Relaxed structures: RuRh2Pt

One point defect at a time was put into RuRh2Pt: Rh-on-Ru antisite; Pt-on-Ru antisite; Pt-on-Rh antisite (site 1 of 2). The perfect cell has 32 atoms. Its lattice was held, and the atoms relaxed.

RuRh2Pt (I-4m2), relaxed in PBEsol:
{"group": "I-4m2", "cell": {"a": 3.798, "c": 7.656}, "sites": [["Pt", "2d", 0, 0.5, 0.75], ["Rh", "2b", 0, 0, 0.5], ["Rh", "2c", 0, 0.5, 0.25], ["Ru", "2a", 0, 0, 0]]}

A neutral Rh-on-Ru antisite in RuRh2Pt (I-4m2), 32-atom cell, relaxed in r2SCAN:
{"group": "P-4m2", "cell": {"a": 7.632, "c": 7.703}, "sites": [["Pt", "4j", 0, 0.2509, 0.2508], ["Pt", "4k", 0.2504, 0.5, 0.7498], ["Rh", "1a", 0, 0, 0], ["Rh", "1c", 0.5, 0.5, 0.5], ["Rh", "1d", 0, 0, 0.5], ["Rh", "2g", 0, 0.5, 0.5008], ["Rh", "4h", 0.2515, 0.2515, 0], ["Rh", "4j", 0, 0.2513, 0.7486], ["Rh", "4k", 0.2498, 0.5, 0.2501], ["Ru", "1b", 0.5, 0.5, 0], ["Ru", "2g", 0, 0.5, 0], ["Ru", "4i", 0.25, 0.25, 0.5]]}

A neutral Rh-on-Ru antisite in RuRh2Pt (I-4m2), 32-atom cell, relaxed in PBEsol:
{"group": "P-4m2", "cell": {"a": 7.596, "c": 7.656}, "sites": [["Pt", "4j", 0, 0.2508, 0.2508], ["Pt", "4k", 0.2503, 0.5, 0.7498], ["Rh", "1a", 0, 0, 0], ["Rh", "1c", 0.5, 0.5, 0.5], ["Rh", "1d", 0, 0, 0.5], ["Rh", "2g", 0, 0.5, 0.5007], ["Rh", "4h", 0.2514, 0.2514, 0], ["Rh", "4j", 0, 0.2512, 0.7486], ["Rh", "4k", 0.2498, 0.5, 0.2502], ["Ru", "1b", 0.5, 0.5, 0], ["Ru", "2g", 0, 0.5, 0], ["Ru", "4i", 0.25, 0.25, 0.5]]}

A neutral Pt-on-Ru antisite in RuRh2Pt (I-4m2), 32-atom cell, relaxed in r2SCAN:
{"group": "P-4m2", "cell": {"a": 7.632, "c": 7.703}, "sites": [["Pt", "1a", 0, 0, 0], ["Pt", "4j", 0, 0.2525, 0.2523], ["Pt", "4k", 0.2508, 0.5, 0.7496], ["Rh", "1c", 0.5, 0.5, 0.5], ["Rh", "1d", 0, 0, 0.5], ["Rh", "2g", 0, 0.5, 0.5011], ["Rh", "4h", 0.253, 0.253, 0], ["Rh", "4j", 0, 0.2529, 0.7469], ["Rh", "4k", 0.2502, 0.5, 0.2504], ["Ru", "1b", 0.5, 0.5, 0], ["Ru", "2g", 0, 0.5, 0.9998], ["Ru", "4i", 0.2502, 0.2502, 0.5]]}

A neutral Pt-on-Ru antisite in RuRh2Pt (I-4m2), 32-atom cell, relaxed in PBEsol:
{"group": "P-4m2", "cell": {"a": 7.596, "c": 7.656}, "sites": [["Pt", "1a", 0, 0, 0], ["Pt", "4j", 0, 0.2523, 0.2523], ["Pt", "4k", 0.2506, 0.5, 0.7496], ["Rh", "1c", 0.5, 0.5, 0.5], ["Rh", "1d", 0, 0, 0.5], ["Rh", "2g", 0, 0.5, 0.5009], ["Rh", "4h", 0.2529, 0.2529, 0], ["Rh", "4j", 0, 0.2528, 0.7471], ["Rh", "4k", 0.2502, 0.5, 0.2504], ["Ru", "1b", 0.5, 0.5, 0], ["Ru", "2g", 0, 0.5, 0.9999], ["Ru", "4i", 0.2502, 0.2502, 0.5]]}

A neutral Pt-on-Rh antisite (site 1 of 2) in RuRh2Pt (I-4m2), 32-atom cell, relaxed in r2SCAN:
{"group": "P-4m2", "cell": {"a": 7.632, "c": 7.703}, "sites": [["Pt", "1d", 0, 0, 0.5], ["Pt", "4j", 0, 0.2517, 0.2482], ["Pt", "4k", 0.2504, 0.5, 0.75], ["Rh", "1c", 0.5, 0.5, 0.5], ["Rh", "2g", 0, 0.5, 0.5001], ["Rh", "4h", 0.2503, 0.2503, 0], ["Rh", "4j", 0, 0.2516, 0.7519], ["Rh", "4k", 0.2503, 0.5, 0.2501], ["Ru", "1a", 0, 0, 0], ["Ru", "1b", 0.5, 0.5, 0], ["Ru", "2g", 0, 0.5, 0.9993], ["Ru", "4i", 0.2513, 0.2513, 0.5]]}

A neutral Pt-on-Rh antisite (site 1 of 2) in RuRh2Pt (I-4m2), 32-atom cell, relaxed in PBEsol:
{"group": "P-4m2", "cell": {"a": 7.596, "c": 7.656}, "sites": [["Pt", "1d", 0, 0, 0.5], ["Pt", "4j", 0, 0.2516, 0.2483], ["Pt", "4k", 0.2503, 0.5, 0.75], ["Rh", "1c", 0.5, 0.5, 0.5], ["Rh", "2g", 0, 0.5, 0.5001], ["Rh", "4h", 0.2503, 0.2503, 0], ["Rh", "4j", 0, 0.2515, 0.7518], ["Rh", "4k", 0.2503, 0.5, 0.2501], ["Ru", "1a", 0, 0, 0], ["Ru", "1b", 0.5, 0.5, 0], ["Ru", "2g", 0, 0.5, 0.9994], ["Ru", "4i", 0.2512, 0.2512, 0.5]]}
